Tetragonal Li2FeCoP2 from first principles

This crystal was built from Li2MnCoP2 (P-4m2; itself made from LiFeAs by substitution) by replacing Mn by Fe.

Method
Structure relaxed by PBE in the program VASP. Relaxed separately: the machine-learned potential PET-OMat-S.

Computing times, on virtual CPUs of a shared server
Method | k-points | One run
PBE (VASP) | 9×9×6 | not given
SCAN (GPAW) | 9×9×6 | 2.8 min on 2 CPUs
PET-OMat-S | n/a | under 1 s on 1 CPU
One run is the wall time to compute the 6-atom cell from scratch, at fixed geometry with those k-points, plus any analysis of its bands, orbitals and charges, which differs between methods.

The density of states is a broadened average over interpolated bands, and can be 20% or more from the value at the Fermi level itself. The properties listed below are for a state with no moment on Co or Fe. The formation energy's elemental references include orthorhombic P.

Properties
Method | Formation energy (eV/atom) | Volume per atom (Å³) | Bulk modulus (GPa) | Density of states at E_F (states/eV per atom)
PBE | −0.712 | 13.12 | n/a | 0.24
PET-OMat-S | −0.703 | 13.16 | 82 | n/a

It has no band gap in PBE, and the states at the Fermi level are mainly Fe d and Co d.

Stability
At 0 K, PET-OMat-S finds no imaginary vibration in a supercell of 48 atoms.

Structure
Tetragonal, P-4m2 (No. 115), with a = 3.670 Å, c = 5.842 Å
Li 2g (0, 1/2, 0.156)
P 2g (1/2, 0, 0.289)
Fe 1d (0, 0, 1/2)
Co 1c (1/2, 1/2, 1/2)